Tetragonal Gd2Pt5Si2 from first principles

Gd2Pt5Si2 was modelled from Y2Pt5Si2 (P4/mmm) by replacing Y by La, then replacing La by Gd.

PBEsol: plane-wave DFT (our DFT code), gave the structure
HSE06: hybrid DFT (our DFT code), relaxed for itself
optB86b-vdW+U: plane-wave DFT (VASP; U = 6 eV on Gd f), relaxed for itself

Computing times, on virtual CPUs of a shared AMD EPYC server
Method | k-points | One run
PBEsol (our DFT code) | 7×7×4 | 75 s on 2 CPUs
optB86b-vdW+U (VASP) | 7×7×4 | not given
r2SCAN (VASP) | 7×7×4 | not given
TM (VASP) | 7×7×4 | not given
HSE06 (our DFT code) | 7×7×4 | 60 s on 12 CPUs
One run is the wall time to compute the 9-atom cell from scratch, at fixed geometry with those k-points, plus any analysis of its bands, orbitals and charges, which differs between methods.

PBEsol: Without U the 4f levels lie too near the Fermi level. HSE06: An open 4f shell can settle in one of several states, which need not be the lowest. optB86b-vdW+U: An open 4f shell can settle in one of several states. HSE06 tends to make a metal's bands too wide and its moments too large, so a GGA is often nearer to measurement. Bulk Gd2Pt5Si2 was computed with parallel spins. At its relaxed geometry under PBEsol, the lower of two antiparallel starts ends within 15 meV per magnetic atom, so the true order is left open.

data_Gd2Pt5Si2
_symmetry_space_group_name_H-M 'P4/mmm'
_symmetry_Int_Tables_number 123
_cell_length_a 4.137
_cell_length_b 4.137
_cell_length_c 8.941
_cell_angle_alpha 90
_cell_angle_beta 90
_cell_angle_gamma 90
loop_
_atom_site_label
_atom_site_fract_x
_atom_site_fract_y
_atom_site_fract_z
Si1 0.5 0.5 0.3691
Gd1 0 0 0
Gd2 0 0 0.5
Pt1 0.5 0.5 0
Pt2 0 0.5 0.2328

At 0 K, PBEsol finds no imaginary vibration at the zone centre.

Formation energy (eV/atom): PBEsol gives −1.099, HSE06 gives −1.202
Spin moment per atom (μB): PBEsol gives 1.57, HSE06 gives 1.58, optB86b-vdW+U gives 1.58
Volume per atom (Å³): PBEsol gives 17.00, HSE06 gives 17.34, optB86b-vdW+U gives 17.44
Bulk modulus (GPa): PBEsol gives 170, HSE06 gives 161

It has no band gap in PBEsol. It has none in HSE06 either.